Hexagonal Mo2BGe from first principles

The starting structure is a calculated one from the Open Quantum Materials Database.

How was it computed?
The geometry is from r2SCAN (500 eV cutoff) under symmetry constraints. Values from PBEsol follow a separate relaxation.

Computing times, on virtual CPUs of a shared AMD EPYC server
Method | k-points | One run
r2SCAN | 13×13×3 | 28 s on 1 CPU
PBEsol | 13×13×3 | 18 s on 1 CPU
r2SCAN+SOC | 13×13×3 | 75 s on 1 CPU
HSE06 | 11×11×3 | 30 s on 6 CPUs
PBEsol+DMFT (w2dynamics) | 18×18×4 | not given
One run is the wall time to compute the 8-atom cell from scratch, at fixed geometry with those k-points, plus any analysis of its bands, orbitals and charges, which differs between methods. DMFT's k-points and times are for primitive cells, which can have fewer atoms, and one run covers its bands and all the iterations of its loop.

The resistivity is only the part that phonons cause in a perfect, ordered crystal, by the Boltzmann equation with harmonic phonons and no thermal expansion. In tests, half of 74 compounds measured 1.1 to 2 times r2SCAN's value, or 1.2 to 2.1 times PBEsol's, in part from their defects. A quarter measured more, carbides often several times as much, and a few about a third less than was computed. The mean over directions is the inverse of the mean conductivity, and is near a polycrystal's value.

Where are the atoms?
The crystal is hexagonal (P63/mmc). Its primitive cell in POSCAR format:
Mo2BGe
1.0
3.2182 0 0
-1.6091 2.787 0
0 0 12.0728
B Ge Mo
2 2 4
Direct
0 0 0
0 0 0.5
0.3333 0.6667 0.25
0.6667 0.3333 0.75
0.3333 0.6667 0.5965
0.6667 0.3333 0.4035
0.6667 0.3333 0.0965
0.3333 0.6667 0.9035

What does the calculation predict?
Property | Method and value
Formation energy (eV/atom) | r2SCAN gives −0.240, PBEsol gives −0.287
Volume per atom (Å³) | r2SCAN gives 13.54, PBEsol gives 13.30
Resistivity from phonons at 300 K (mean over directions), in μΩ cm | r2SCAN gives 30.3, PBEsol gives 30.2
Bulk modulus (GPa) | PBEsol gives 225

It has no band gap in r2SCAN, and the states at the Fermi level are mainly Mo d. It has none in HSE06 either. Dynamical mean-field theory (PBEsol+DMFT in w2dynamics; U = 3.2 eV and J = 0.53 eV on Mo d) describes the paramagnet at 600 K. Such results depend on U and J. The paramagnet is a Fermi liquid. It has a mass enhancement of 1.1 and no large unscreened d moment.

What is known of its stability?
At 0 K, r2SCAN finds no imaginary vibration in a supercell of 400 atoms.